Relaxed structures: BaSrSi

In BaSrSi, a fraction x of the Si atoms was replaced by Ge. Every composition used one cell of 12 atoms with 4 of these sites, and the atoms and the lattice relaxed.

BaSrSi (F-43m), relaxed in HSE06 (VASP):
{"group": "F-43m", "cell": {"a": 7.838}, "sites": [["Ba", "4a", 0, 0, 0], ["Si", "4c", 0.25, 0.25, 0.25], ["Sr", "4b", 0, 0, 0.5]]}

BaSrSi (F-43m), relaxed in PBEsol (GPAW):
{"group": "F-43m", "cell": {"a": 7.734}, "sites": [["Ba", "4a", 0, 0, 0], ["Si", "4c", 0.25, 0.25, 0.25], ["Sr", "4b", 0, 0, 0.5]]}

Ba4Sr4Si3Ge (P-43m), relaxed in PBEsol (GPAW):
{"group": "P-43m", "cell": {"a": 7.744}, "sites": [["Ba", "4e", 0.2497, 0.2497, 0.7503], ["Ge", "1a", 0, 0, 0], ["Si", "3c", 0, 0.5, 0.5], ["Sr", "4e", 0.2513, 0.2513, 0.2513]]}

Ba4Sr4Si3Ge (P-43m), relaxed in r2SCAN (VASP):
{"group": "P-43m", "cell": {"a": 7.844}, "sites": [["Ba", "4e", 0.2497, 0.2497, 0.7503], ["Ge", "1a", 0, 0, 0], ["Si", "3c", 0, 0.5, 0.5], ["Sr", "4e", 0.2509, 0.2509, 0.2509]]}

Ba2Sr2SiGe (P-4m2), relaxed in HSE06 (VASP):
{"group": "P-4m2", "cell": {"a": 5.559, "c": 7.862}, "sites": [["Ba", "2g", 0, 0.5, 0.2501], ["Ge", "1c", 0.5, 0.5, 0.5], ["Si", "1a", 0, 0, 0], ["Sr", "2g", 0, 0.5, 0.752]]}

Ba2Sr2SiGe (P-4m2), relaxed in PBEsol (GPAW):
{"group": "P-4m2", "cell": {"a": 5.484, "c": 7.754}, "sites": [["Ba", "2g", 0, 0.5, 0.2507], ["Ge", "1c", 0.5, 0.5, 0.5], ["Si", "1a", 0, 0, 0], ["Sr", "2g", 0, 0.5, 0.7527]]}

Ba4Sr4SiGe3 (P-43m), relaxed in PBEsol (GPAW):
{"group": "P-43m", "cell": {"a": 7.766}, "sites": [["Ba", "4e", 0.2496, 0.2496, 0.2496], ["Ge", "3d", 0, 0, 0.5], ["Si", "1b", 0.5, 0.5, 0.5], ["Sr", "4e", 0.2514, 0.2514, 0.7486]]}

Ba4Sr4SiGe3 (P-43m), relaxed in r2SCAN (VASP):
{"group": "P-43m", "cell": {"a": 7.856}, "sites": [["Ba", "4e", 0.2496, 0.2496, 0.2496], ["Ge", "3d", 0, 0, 0.5], ["Si", "1b", 0.5, 0.5, 0.5], ["Sr", "4e", 0.2509, 0.2509, 0.7491]]}

BaSrGe (F-43m), relaxed in HSE06 (VASP):
{"group": "F-43m", "cell": {"a": 7.886}, "sites": [["Ba", "4a", 0, 0, 0], ["Ge", "4c", 0.25, 0.25, 0.25], ["Sr", "4b", 0, 0, 0.5]]}

BaSrGe (F-43m), relaxed in PBEsol (GPAW):
{"group": "F-43m", "cell": {"a": 7.777}, "sites": [["Ba", "4a", 0, 0, 0], ["Ge", "4c", 0.25, 0.25, 0.25], ["Sr", "4b", 0, 0, 0.5]]}
